Relaxed structures: CuInSn2P4

One point defect at a time was put into CuInSn2P4: Sn-on-Cu antisite; In vacancy; Sn vacancy (site 1 of 2). The perfect cell has 32 atoms. Its lattice was held, and the atoms relaxed.

A neutral Sn-on-Cu antisite in CuInSn2P4 (I-4), 32-atom cell, relaxed in PBEsol (GPAW):
{"group": "I-4", "cell": {"a": 8.053, "c": 22.767}, "sites": [["Cu", "2a", 0, 0, 0], ["Cu", "2b", 0, 0, 0.5], ["Cu", "2d", 0, 0.5, 0.75], ["In", "8g", 0.2417, 0.7456, 0.8782], ["P", "8g", 0.0007, 0.768, 0.5543], ["P", "8g", 0.0007, 0.7726, 0.0581], ["P", "8g", 0.0008, 0.2815, 0.8092], ["P", "8g", 0.0015, 0.2366, 0.3138], ["Sn", "2c", 0, 0.5, 0.25], ["Sn", "4e", 0, 0, 0.24], ["Sn", "4f", 0, 0.5, 0.003], ["Sn", "8g", 0.2413, 0.2549, 0.8783]]}

A neutral In vacancy in CuInSn2P4 (I-4), 32-atom cell, relaxed in PBEsol (GPAW):
{"group": "I-4", "cell": {"a": 8.053, "c": 22.767}, "sites": [["Cu", "8g", 0.241, 0.7536, 0.122], ["In", "2b", 0, 0, 0.5], ["In", "2c", 0, 0.5, 0.25], ["In", "2d", 0, 0.5, 0.75], ["P", "8g", 0.0187, 0.7451, 0.5672], ["P", "8g", 0.0195, 0.2539, 0.3209], ["P", "8g", 0.0196, 0.2458, 0.817], ["P", "8g", 0.0222, 0.7747, 0.0579], ["Sn", "4e", 0, 0, 0.2533], ["Sn", "4f", 0, 0.5, 0.0036], ["Sn", "8g", 0.2378, 0.2458, 0.1204]]}

A neutral Sn vacancy (site 1 of 2) in CuInSn2P4 (I-4), 32-atom cell, spin-polarized, relaxed in PBEsol (GPAW):
{"group": "I-4", "cell": {"a": 8.053, "c": 22.767}, "sites": [["Cu", "8g", 0.2439, 0.2472, 0.6224], ["In", "4e", 0, 0, 0.2468], ["In", "4f", 0, 0.5, 0.5052], ["P", "8g", 0.0169, 0.2522, 0.067], ["P", "8g", 0.0192, 0.7515, 0.3172], ["P", "8g", 0.0193, 0.7444, 0.8206], ["P", "8g", 0.0247, 0.2216, 0.5588], ["Sn", "2a", 0, 0, 0], ["Sn", "2c", 0, 0.5, 0.25], ["Sn", "2d", 0, 0.5, 0.75], ["Sn", "8g", 0.2353, 0.754, 0.6199]]}
